Relaxed structures: Ni3In

In Ni3In, every In atom was replaced by Co, Pd, Ag or Sb. Each began in the structure of Ni3In, and the atoms and the lattice relaxed within its symmetry.

Ni3Co (Pm-3m), spin-polarized, relaxed in rVV10 (our DFT code):
{"group": "Pm-3m", "cell": {"a": 3.537}, "sites": [["Co", "1a", 0, 0, 0], ["Ni", "3c", 0, 0.5, 0.5]]}

Ni3Co (Pm-3m), spin-polarized, relaxed in TPSS (VASP):
{"group": "Pm-3m", "cell": {"a": 3.479}, "sites": [["Co", "1a", 0, 0, 0], ["Ni", "3c", 0, 0.5, 0.5]]}

Ni3Pd (Pm-3m), spin-polarized, relaxed in r2SCAN (our DFT code):
{"group": "Pm-3m", "cell": {"a": 3.609}, "sites": [["Ni", "3c", 0, 0.5, 0.5], ["Pd", "1a", 0, 0, 0]]}

Ni3Pd (Pm-3m), spin-polarized, relaxed in rVV10 (our DFT code):
{"group": "Pm-3m", "cell": {"a": 3.668}, "sites": [["Ni", "3c", 0, 0.5, 0.5], ["Pd", "1a", 0, 0, 0]]}

Ni3Pd (Pm-3m), spin-polarized, relaxed in TPSS (VASP):
{"group": "Pm-3m", "cell": {"a": 3.606}, "sites": [["Ni", "3c", 0, 0.5, 0.5], ["Pd", "1a", 0, 0, 0]]}

Ni3Pd (Pm-3m), spin-polarized, relaxed in HSE06 (our DFT code):
{"group": "Pm-3m", "cell": {"a": 3.709}, "sites": [["Ni", "3c", 0, 0.5, 0.5], ["Pd", "1a", 0, 0, 0]]}

Ni3Ag (Pm-3m), spin-polarized, relaxed in rVV10 (our DFT code):
{"group": "Pm-3m", "cell": {"a": 3.712}, "sites": [["Ag", "1a", 0, 0, 0], ["Ni", "3c", 0, 0.5, 0.5]]}

Ni3Ag (Pm-3m), spin-polarized, relaxed in TPSS (VASP):
{"group": "Pm-3m", "cell": {"a": 3.647}, "sites": [["Ag", "1a", 0, 0, 0], ["Ni", "3c", 0, 0.5, 0.5]]}

Ni3Ag (Pm-3m), spin-polarized, relaxed in HSE06 (our DFT code):
{"group": "Pm-3m", "cell": {"a": 3.685}, "sites": [["Ag", "1a", 0, 0, 0], ["Ni", "3c", 0, 0.5, 0.5]]}

Ni3Sb (Pm-3m), relaxed in rVV10 (our DFT code):
{"group": "Pm-3m", "cell": {"a": 3.761}, "sites": [["Ni", "3c", 0, 0.5, 0.5], ["Sb", "1a", 0, 0, 0]]}

Ni3Sb (Pm-3m), relaxed in TPSS (VASP):
{"group": "Pm-3m", "cell": {"a": 3.691}, "sites": [["Ni", "3c", 0, 0.5, 0.5], ["Sb", "1a", 0, 0, 0]]}

Ni3Ag (Pm-3m), held on the lattice of Ni3In, spin-polarized, relaxed in r2SCAN (our DFT code):
{"group": "Pm-3m", "cell": {"a": 3.699}, "sites": [["Ag", "1a", 0, 0, 0], ["Ni", "3c", 0, 0.5, 0.5]]}

Ni3Ag (Pm-3m), held on the lattice of Ni3In, spin-polarized, relaxed in PBEsol (VASP):
{"group": "Pm-3m", "cell": {"a": 3.684}, "sites": [["Ag", "1a", 0, 0, 0], ["Ni", "3c", 0, 0.5, 0.5]]}

Ni3Ag (Pm-3m), held on the lattice of Ni3In, spin-polarized, relaxed in rVV10 (our DFT code):
{"group": "Pm-3m", "cell": {"a": 3.764}, "sites": [["Ag", "1a", 0, 0, 0], ["Ni", "3c", 0, 0.5, 0.5]]}

Ni3Ag (Pm-3m), held on the lattice of Ni3In, spin-polarized, relaxed in TPSS (VASP):
{"group": "Pm-3m", "cell": {"a": 3.701}, "sites": [["Ag", "1a", 0, 0, 0], ["Ni", "3c", 0, 0.5, 0.5]]}

Ni3Ag (Pm-3m), held on the lattice of Ni3In, spin-polarized, relaxed in HSE06 (our DFT code):
{"group": "Pm-3m", "cell": {"a": 3.725}, "sites": [["Ag", "1a", 0, 0, 0], ["Ni", "3c", 0, 0.5, 0.5]]}
